Relaxed structures: PtSeTe

Films of PtSeTe with (11-20) faces were cut to different thicknesses. Each has the bulk's composition, and bare surfaces. The in-plane lattice was held at the bulk's, and all atoms relaxed.

The (11-20) surface of PtSeTe (P3m1), 3.9 Å film, relaxed in PBEsol (VASP):
6
Lattice="4.9247 0 0 0 6.7813 0 0 0 14.9713" pbc="T T F"
Se 1.436 0.561 6.135
Te 3.308 3.959 7.078
Pt 0.181 2.261 7.477
Pt 0.181 5.652 7.494
Te 3.308 0.569 7.893
Se 1.436 3.951 8.836

The (11-20) surface of PtSeTe (P3m1), 7.9 Å film, relaxed in PBEsol (VASP):
12
Lattice="4.9247 0 0 0 6.7813 0 0 0 18.914" pbc="T T F"
Te 3.805 3.439 6.48
Se 1.13 1.081 6.592
Pt 0.082 5.688 6.773
Te 3.476 0.086 8.512
Pt 0.017 2.248 8.55
Se 1.34 4.41 8.541
Se 1.34 1.019 10.373
Te 3.476 3.477 10.402
Pt 0.017 5.639 10.364
Pt 0.082 2.298 12.141
Se 1.13 4.472 12.322
Te 3.805 0.049 12.434

The (11-20) surface of PtSeTe (P3m1), 9.9 Å film, relaxed in PBEsol (VASP):
15
Lattice="4.9247 0 0 0 6.7813 0 0 0 20.8854" pbc="T T F"
Se 1.325 0.966 6.725
Te 3.562 3.574 6.685
Pt 0.068 5.678 6.931
Te 3.398 0.147 8.477
Pt 0.034 2.245 8.478
Se 1.483 4.326 8.457
Se 1.211 1.064 10.443
Te 3.648 3.461 10.443
Pt 0.023 5.681 10.443
Te 3.398 0.147 12.408
Pt 0.034 2.245 12.407
Se 1.483 4.326 12.428
Pt 0.068 5.678 13.954
Se 1.325 0.966 14.16
Te 3.562 3.574 14.2
